Crystal record: ZrTiVN3 (P3m1)

This crystal was modelled from ZrTiNbN3 (P3m1; itself made from TiN by substitution) by replacing Nb by V.

How was it computed?
The geometry is from PBEsol (GPAW, 850 eV cutoff) under symmetry constraints. Values from the machine-learned potential PET-OMat-S and PBE (VASP) follow a separate relaxation.

Computing times, on virtual CPUs of a shared server
Method | k-points | One run
PBEsol (GPAW) | 14×14×5 | 2.6 min on 4 CPUs
PBE (VASP) | 14×14×5 | not given
rSCAN (VASP) | 14×14×5 | not given
PET-OMat-S | n/a | under 1 s on 1 CPU
One run is the wall time to compute the 6-atom cell from scratch, at fixed geometry with those k-points, plus any analysis of its bands, orbitals and charges, which differs between methods.

The density of states is a broadened average over interpolated bands, and can be 20% or more from the value at the Fermi level itself.

Where are the atoms?
The crystal is trigonal (P3m1). Its primitive cell in POSCAR format:
ZrTiVN3
1.0
3.0424 0 0
-1.5212 2.6348 0
0 0 7.3721
N Ti Zr V
3 1 1 1
Direct
0.3333 0.6667 0.8122
0 0 0.5036
0.6667 0.3333 0.1823
0.3333 0.6667 0.347
0 0 0.9954
0.6667 0.3333 0.6595

What is known of its stability?
At 0 K, PET-OMat-S finds it unstable, with imaginary vibration in a supercell of 24 atoms (down to 81i cm⁻¹).

What does the calculation predict?
Property | PBEsol | PET-OMat-S | PBE
Formation energy (eV/atom) | −1.610 | −1.485 | −1.432
Volume per atom (Å³) | 9.85 | 10.19 | 10.17
Bulk modulus (GPa) | n/a | 245 | n/a
Density of states at E_F (states/eV per atom) | 0.49 | n/a | 0.52

It has no band gap in PBEsol, and the states at the Fermi level are mainly V d and Ti d.